Crystal record: Ba3As (R-3m)

The starting structure is a calculated one from the Alexandria database (agm003162483).

VASP relaxed the cell in r2SCAN, with PBE PAW potentials (As, Ba_sv_GW), a 520 eV cutoff, Gaussian smearing of 0.1 eV. That geometry also served for the hybrid HSE06 (VASP). A copy was also relaxed with PBEsol (VASP) and the machine-learned potential PET-OMat-S.

Computing times, on virtual CPUs of a shared AMD EPYC server
Method | k-points | One run
r2SCAN (VASP) | 9×9×9 | 3.3 min on 4 CPUs
PBEsol (VASP) | 9×9×9 | 1.9 min on 2 CPUs
MS-PBEl (VASP) | 9×9×9 | 6.1 min on 2 CPUs
HSE06 (VASP) | 8×8×8 | 20 min on 16 CPUs
HSE12s (VASP) | 8×8×8 | 23 min on 16 CPUs
PET-OMat-S | n/a | under 1 s on 1 CPU
One run is the wall time to compute the 4-atom cell from scratch, at fixed geometry with those k-points, plus any analysis of its bands, orbitals and charges, which differs between methods. HSE06 (VASP) takes its exact exchange from every second k-point along each axis. HSE12s (VASP) takes its exact exchange from every second k-point along each axis.

The Fermi velocity is from interpolated bands, which at times puts it 10 to 20% too low. HSE06 tends to make a metal's bands too wide and its moments too large, so a GGA is often nearer to measurement. The density of states is a broadened average over interpolated bands, and can be 20% or more from the value at the Fermi level itself.

The crystal is trigonal (R-3m). Its primitive cell in POSCAR format:
Ba3As
1.0
4.7205 0 0
-2.3602 -4.088 0
0 2.7254 -12.1481
As Ba
1 3
Direct
0.5 0 0.5
0 0 0
0.7853 0.5707 0.356
0.2147 0.4293 0.644

Property | r2SCAN | HSE06 | PBEsol | PET-OMat-S
Formation energy (eV/atom) | −0.770 | n/a | −0.595 | −0.611
Volume per atom (Å³) | 58.61 | n/a | 53.66 | 57.53
Bulk modulus (GPa) | n/a | n/a | n/a | 12
Density of states at E_F (states/eV per atom) | 0.98 | 0.75 | 1.24 | n/a
Highest phonon at Γ (cm⁻¹) | n/a | n/a | n/a | 126
Mean Fermi velocity (10⁵ m/s) | 2.2 | 2.9 | 1.9 | n/a

It has no band gap in r2SCAN, and the states at the Fermi level are mainly Ba d and Ba p. It has none in HSE06 or HSE12s either. Local-orbital PBEsol in the program SIESTA disagrees on the volume per atom, giving 48.94 Å³.

At 0 K, local-orbital PBEsol in the program SIESTA finds almost no stiffness against one strain.